Relaxed structures: PdCuAl2

One point defect at a time was put into PdCuAl2: Cu vacancy; Pd vacancy; Cu-on-Pd antisite. The perfect cell has 32 atoms. Its lattice was held, and the atoms relaxed.

PdCuAl2 (P4/mmm), relaxed in r2SCAN:
{"group": "P4/mmm", "cell": {"a": 4.247, "c": 3.017}, "sites": [["Al", "2e", 0, 0.5, 0.5], ["Cu", "1c", 0.5, 0.5, 0], ["Pd", "1a", 0, 0, 0]]}

A neutral Cu vacancy in PdCuAl2 (P4/mmm), 32-atom cell, relaxed in r2SCAN:
{"group": "I4/mmm", "cell": {"a": 8.495, "c": 12.068}, "sites": [["Al", "16n", 0, 0.244, 0.3775], ["Al", "16n", 0, 0.2508, 0.125], ["Cu", "2a", 0, 0, 0], ["Cu", "4c", 0, 0.5, 0], ["Cu", "4d", 0, 0.5, 0.25], ["Cu", "4e", 0, 0, 0.2493], ["Pd", "8f", 0.25, 0.25, 0.25], ["Pd", "8h", 0.2494, 0.2494, 0.5]]}

A neutral Pd vacancy in PdCuAl2 (P4/mmm), 32-atom cell, relaxed in r2SCAN:
{"group": "I4/mmm", "cell": {"a": 8.495, "c": 12.068}, "sites": [["Al", "16n", 0, 0.244, 0.1206], ["Al", "16n", 0, 0.25, 0.3741], ["Cu", "8f", 0.25, 0.25, 0.25], ["Cu", "8h", 0.2491, 0.2491, 0], ["Pd", "2b", 0, 0, 0.5], ["Pd", "4c", 0, 0.5, 0], ["Pd", "4d", 0, 0.5, 0.25], ["Pd", "4e", 0, 0, 0.2454]]}

A neutral Cu-on-Pd antisite in PdCuAl2 (P4/mmm), 32-atom cell, relaxed in r2SCAN:
{"group": "I4/mmm", "cell": {"a": 8.495, "c": 12.068}, "sites": [["Al", "16n", 0, 0.2492, 0.3747], ["Al", "16n", 0, 0.2493, 0.1236], ["Cu", "2a", 0, 0, 0], ["Cu", "8f", 0.25, 0.25, 0.25], ["Cu", "8h", 0.2493, 0.2493, 0], ["Pd", "2b", 0, 0, 0.5], ["Pd", "4c", 0, 0.5, 0], ["Pd", "4d", 0, 0.5, 0.25], ["Pd", "4e", 0, 0, 0.2461]]}
